Relaxed structures: ZrCu2Ga

In ZrCu2Ga, every Cu atom was replaced by Zn or Pd. Each began in the structure of ZrCu2Ga, and the atoms and the lattice relaxed within its symmetry.

ZrCu2Ga (P63/mmc), relaxed in PBEsol (VASP):
{"group": "P6_3/mmc", "cell": {"a": 4.154, "c": 7.967}, "sites": [["Cu", "4f", "1/3", "2/3", 0.5908], ["Ga", "2a", 0, 0, 0], ["Zr", "2c", "1/3", "2/3", 0.25]]}

ZrZn2Ga (P63/mmc), unstable to distortion according to a learned potential, relaxed in PBEsol (VASP):
{"group": "P6_3/mmc", "cell": {"a": 4.209, "c": 8.585}, "sites": [["Ga", "2a", 0, 0, 0], ["Zn", "4f", "1/3", "2/3", 0.5885], ["Zr", "2c", "1/3", "2/3", 0.25]]}

ZrPd2Ga (P63/mmc), relaxed in PBEsol (VASP):
{"group": "P6_3/mmc", "cell": {"a": 4.271, "c": 8.467}, "sites": [["Ga", "2a", 0, 0, 0], ["Pd", "4f", "1/3", "2/3", 0.5864], ["Zr", "2c", "1/3", "2/3", 0.25]]}

ZrZn2Ga (P63/mmc), held on the lattice of ZrCu2Ga, relaxed in r2SCAN (VASP):
{"group": "P6_3/mmc", "cell": {"a": 4.17, "c": 8.041}, "sites": [["Ga", "2a", 0, 0, 0], ["Zn", "4f", "1/3", "2/3", 0.5908], ["Zr", "2c", "1/3", "2/3", 0.25]]}

ZrZn2Ga (P63/mmc), held on the lattice of ZrCu2Ga, relaxed in PBEsol (VASP):
{"group": "P6_3/mmc", "cell": {"a": 4.154, "c": 7.967}, "sites": [["Ga", "2a", 0, 0, 0], ["Zn", "4f", "1/3", "2/3", 0.5918], ["Zr", "2c", "1/3", "2/3", 0.25]]}
